Computed properties of Sc2SnAs (R-3m)

This crystal was derived from Sc2SnN (R-3m) by replacing N by As.

Method
Our DFT code relaxed the cell in r2SCAN, with our DFT code's soft PAW datasets, plane waves to 500 eV, Gaussian smearing of 0.1 eV. A copy was also relaxed with PBEsol (our DFT code).

Computing times, on virtual CPUs of a shared AMD EPYC server
Method | k-points | One run
r2SCAN (our DFT code) | 13×13×13 | 78 s on 1 CPU
PBEsol (our DFT code) | 13×13×13 | 43 s on 1 CPU
MS-PBEl (VASP) | 13×13×13 | not given
r2SCAN+D3(BJ)-ATM (our DFT code) | 13×13×13 | 49 s on 1 CPU
HSE06 (our DFT code) | 11×11×11 | 42 s on 12 CPUs
One run is the wall time to compute the 4-atom cell from scratch, at fixed geometry with those k-points, plus any analysis of its bands, orbitals and charges, which differs between methods.

The plasma energy is the unscreened one, from the bands' slopes on the Fermi surface, which was sampled on a fine grid of its own, and not on the k-mesh. It is not the plasmon's energy, which is shifted by transitions between bands. Among metals that have been measured, Drude fits to optical data mostly come within 10% of such values for simple and noble metals. They are up to about 40% lower for transition metals and their compounds, and lower still for strongly correlated ones. The mean over directions is a root mean square, and can be far from the value in any one direction: here the values in the basal plane and along c differ by a factor of up to 1.9. The product ρλ of resistivity and mean free path follows from the Fermi surface alone, which was sampled on a fine grid of its own, and not on the k-mesh. It assumes one mean free path λ for all electrons, and gives neither ρ nor λ by itself. The smaller it is, the less resistivity a thin film's or wire's surfaces add. As a guide to real films it is rough: among metals that have been measured, fits to resistivity against thickness match it for some, and are larger for most, at times tenfold. The mean over directions is a harmonic one, and can be far from the value in any one direction: here the values in the basal plane and along c differ by a factor of up to 2.6.

Structure
The crystal is trigonal (R-3m). Its primitive cell in POSCAR format:
Sc2SnAs
1.0
3.7845 0 0
-1.8923 -3.2775 0
0 2.185 -7.3294
As Sc Sn
1 2 1
Direct
0.5 0 0.5
0.7628 0.5256 0.2884
0.2372 0.4744 0.7116
0 0 0

Stability
At 0 K, PBEsol in the program VASP finds no imaginary vibration at the zone centre, though the machine-learned potential SevenNet-0 finds it unstable, with imaginary vibration in a supercell of 16 atoms (down to 27i cm⁻¹).

Properties
Formation energy (eV/atom): r2SCAN gives −1.097, PBEsol gives −1.009
Volume per atom (Å³): r2SCAN gives 22.73, PBEsol gives 21.95
Drude plasma energy (mean over directions), in eV: r2SCAN gives 3.60, PBEsol gives 3.56
Resistivity times mean free path, ρλ (mean over directions), in 10⁻¹⁶ Ω m²: r2SCAN gives 22.4, PBEsol gives 21.1

It has no band gap in r2SCAN, and the states at the Fermi level are mainly Sc d. It has none in HSE06 either.